Relaxed structures: La4YGa5

Films of La4YGa5 with (101) faces were cut to different thicknesses. Each has the bulk's composition, and bare surfaces. Indices refer to the conventional cell of the ordered crystal (P4/mmm). The in-plane lattice was held at the bulk's, and all atoms relaxed.

The (101) surface of La4YGa5 (P4/mmm), 3.6 Å film, relaxed in r2SCAN:
10
Lattice="19.2071 0 0 0 3.7104 0 0 0 15.9602" pbc="T T F"
La 14.869 0 5.963
La 11.054 0 6.845
Ga 13.368 1.855 7.771
Ga 16.218 1.855 7.883
Y 18.488 0 7.98
Ga 8.885 1.855 7.98
Ga 1.551 1.855 8.077
Ga 4.401 1.855 8.189
La 6.715 0 9.116
La 2.901 0 9.997

The (101) surface of La4YGa5 (P4/mmm), 3.6 Å film, relaxed in PBEsol:
10
Lattice="18.9025 0 0 0 3.657 0 0 0 15.9602" pbc="T T F"
La 14.613 0 6.322
La 10.952 0 6.929
Ga 1.563 1.829 7.688
Ga 4.372 1.829 7.839
Y 18.195 0 7.98
Ga 8.744 1.829 7.98
Ga 13.116 1.829 8.122
Ga 15.925 1.829 8.272
La 6.536 0 9.032
La 2.875 0 9.638

The (101) surface of La4YGa5 (P4/mmm), 7.2 Å film, relaxed in r2SCAN:
20
Lattice="19.2071 0 0 0 3.7104 0 0 0 19.5481" pbc="T T F"
La 10.804 0 6.843
Ga 1.591 1.855 6.878
Ga 4.388 1.855 6.996
La 14.572 0 7.528
Y 18.631 0 7.999
La 6.715 0 8.353
Ga 9.289 1.855 8.673
Ga 12.1 1.855 8.923
La 2.922 0 8.999
Ga 16.522 1.855 9.241
Ga 0.528 1.855 10.308
La 14.128 0 10.549
Ga 4.95 1.855 10.625
Ga 7.761 1.855 10.875
La 10.335 0 11.195
Y 17.627 0 11.55
La 2.479 0 12.02
Ga 12.662 1.855 12.552
La 6.246 0 12.705
Ga 15.459 1.855 12.67

The (101) surface of La4YGa5 (P4/mmm), 7.2 Å film, relaxed in PBEsol:
20
Lattice="18.9025 0 0 0 3.657 0 0 0 19.5481" pbc="T T F"
Ga 1.54 1.829 6.836
La 10.708 0 6.907
Ga 4.331 1.829 6.999
La 14.379 0 7.638
Y 18.276 0 7.931
La 6.624 0 8.341
Ga 9.172 1.829 8.698
La 2.831 0 8.957
Ga 11.941 1.829 9.019
Ga 16.322 1.829 9.36
Ga 0.458 1.829 10.188
Ga 4.839 1.829 10.529
La 13.949 0 10.591
Ga 7.608 1.829 10.85
La 10.156 0 11.207
Y 17.407 0 11.617
La 2.401 0 11.91
Ga 12.449 1.829 12.549
La 6.072 0 12.641
Ga 15.24 1.829 12.713

The (101) surface of La4YGa5 (P4/mmm), 10.8 Å film, relaxed in r2SCAN:
30
Lattice="19.2071 0 0 0 3.7104 0 0 0 23.1361" pbc="T T F"
La 11.716 0 6.067
La 15.274 0 7.256
Ga 2.315 1.855 7.555
Ga 10.101 1.855 7.74
Ga 5.006 1.855 7.802
Y 0.031 0 7.873
Ga 12.871 1.855 8.286
La 7.56 0 8.488
Ga 17.142 1.855 9.072
La 3.334 0 9.884
Ga 0.672 1.855 10.209
La 10.809 0 10.269
La 14.698 0 10.383
Ga 5.879 1.855 10.397
Y 17.769 0 11.568
Ga 8.166 1.855 11.568
Ga 10.452 1.855 12.739
La 1.634 0 12.753
La 5.523 0 12.867
Ga 15.66 1.855 12.927
La 12.997 0 13.252
Ga 18.396 1.855 14.064
La 8.771 0 14.648
Ga 3.46 1.855 14.85
Y 16.3 0 15.263
Ga 11.325 1.855 15.334
Ga 6.231 1.855 15.396
Ga 14.016 1.855 15.581
La 1.057 0 15.881
La 4.615 0 17.07

The (101) surface of La4YGa5 (P4/mmm), 10.8 Å film, relaxed in PBEsol:
30
Lattice="18.9025 0 0 0 3.657 0 0 0 23.1361" pbc="T T F"
La 11.579 0 6.137
La 15.014 0 7.307
Ga 2.223 1.829 7.56
Ga 4.901 1.829 7.823
Ga 9.914 1.829 7.781
Y 18.842 0 7.881
Ga 12.661 1.829 8.365
La 7.433 0 8.552
Ga 16.806 1.829 9.144
La 3.248 0 9.873
Ga 0.638 1.829 10.18
La 10.641 0 10.275
Ga 5.738 1.829 10.414
La 14.416 0 10.451
Y 17.487 0 11.568
Ga 8.036 1.829 11.568
La 1.657 0 12.685
Ga 10.335 1.829 12.722
La 5.431 0 12.861
Ga 15.434 1.829 12.956
La 12.824 0 13.263
Ga 18.169 1.829 13.993
La 8.639 0 14.584
Ga 3.412 1.829 14.771
Y 16.133 0 15.255
Ga 11.171 1.829 15.314
Ga 6.158 1.829 15.355
Ga 13.85 1.829 15.577
La 1.059 0 15.829
La 4.494 0 16.999

The (101) surface of La4YGa5 (P4/mmm), 14.4 Å film, relaxed in r2SCAN:
40
Lattice="19.2071 0 0 0 3.7104 0 0 0 26.724" pbc="T T F"
La 11.514 0 6.232
Ga 1.838 1.855 7.029
La 14.944 0 7.386
Ga 4.679 1.855 7.379
Ga 9.649 1.855 7.636
Y 18.82 0 8.068
Ga 12.535 1.855 8.504
La 7.069 0 8.611
La 3.041 0 9.201
Ga 16.682 1.855 9.228
La 10.283 0 10.196
Ga 0.624 1.855 10.308
La 14.229 0 10.742
Ga 5.127 1.855 10.717
Ga 7.767 1.855 11.256
Y 17.712 0 11.584
Ga 11.99 1.855 12.122
La 2.353 0 12.315
Ga 15.685 1.855 13.067
La 6.006 0 13.183
La 9.606 0 13.541
Ga 19.135 1.855 13.657
La 13.26 0 14.409
Ga 3.623 1.855 14.602
Y 17.108 0 15.14
Ga 7.846 1.855 15.468
La 1.383 0 15.982
Ga 10.486 1.855 16.007
Ga 14.989 1.855 16.416
La 5.329 0 16.528
La 12.572 0 17.523
Ga 18.137 1.855 17.496
La 8.544 0 18.113
Ga 3.078 1.855 18.22
Y 15.999 0 18.656
Ga 5.964 1.855 19.088
La 0.669 0 19.338
Ga 10.933 1.855 19.345
Ga 13.775 1.855 19.695
La 4.099 0 20.492

The (101) surface of La4YGa5 (P4/mmm), 14.4 Å film, relaxed in PBEsol:
40
Lattice="18.9025 0 0 0 3.657 0 0 0 26.724" pbc="T T F"
La 10.99 0 6.566
Ga 1.581 1.829 6.992
Ga 4.399 1.829 7.227
La 14.531 0 7.52
Y 18.298 0 8.006
Ga 9.16 1.829 8.05
La 6.636 0 8.692
Ga 12.247 1.829 8.701
La 2.867 0 9.106
Ga 16.287 1.829 9.339
Ga 0.483 1.829 10.175
La 10.151 0 10.428
Ga 4.861 1.829 10.791
La 13.937 0 10.891
Ga 7.639 1.829 11.221
Y 17.396 0 11.607
La 2.271 0 12.158
Ga 11.801 1.829 12.36
La 5.957 0 13.149
Ga 15.402 1.829 13.119
La 9.408 0 13.575
Ga 18.866 1.829 13.605
Ga 3.564 1.829 14.364
La 13.094 0 14.566
Y 16.872 0 15.117
Ga 7.726 1.829 15.503
La 1.428 0 15.833
Ga 10.504 1.829 15.933
La 5.214 0 16.296
Ga 14.882 1.829 16.549
Ga 17.98 1.829 17.385
La 12.498 0 17.618
La 8.729 0 18.032
Ga 3.118 1.829 18.023
Y 15.969 0 18.718
Ga 6.205 1.829 18.674
La 0.834 0 19.204
Ga 10.966 1.829 19.497
Ga 13.784 1.829 19.732
La 4.375 0 20.158

The (101) surface of La4YGa5 (P4/mmm), 14.4 Å film, relaxed in r2SCAN+SOC:
40
Lattice="19.2053 0 0 0 3.7101 0 0 0 26.724" pbc="T T F"
La 11.498 0 6.231
Ga 1.831 1.855 7.026
La 14.941 0 7.384
Ga 4.674 1.855 7.369
Ga 9.637 1.855 7.64
Y 18.813 0 8.059
Ga 12.534 1.855 8.499
La 7.06 0 8.606
La 3.041 0 9.196
Ga 16.679 1.855 9.228
La 10.288 0 10.196
Ga 0.624 1.855 10.297
La 14.225 0 10.745
Ga 5.126 1.855 10.715
Ga 7.77 1.855 11.254
Y 17.713 0 11.582
Ga 11.987 1.855 12.128
La 2.346 0 12.314
Ga 15.687 1.855 13.065
La 6.007 0 13.178
La 9.604 0 13.547
Ga 19.129 1.855 13.659
La 13.265 0 14.41
Ga 3.624 1.855 14.596
Y 17.104 0 15.142
Ga 7.841 1.855 15.47
La 1.386 0 15.979
Ga 10.485 1.855 16.009
Ga 14.987 1.855 16.427
La 5.323 0 16.528
La 12.57 0 17.528
Ga 18.137 1.855 17.496
La 8.552 0 18.118
Ga 3.077 1.855 18.225
Y 16.003 0 18.666
Ga 5.974 1.855 19.084
La 0.67 0 19.34
Ga 10.937 1.855 19.355
Ga 13.78 1.855 19.698
La 4.113 0 20.493
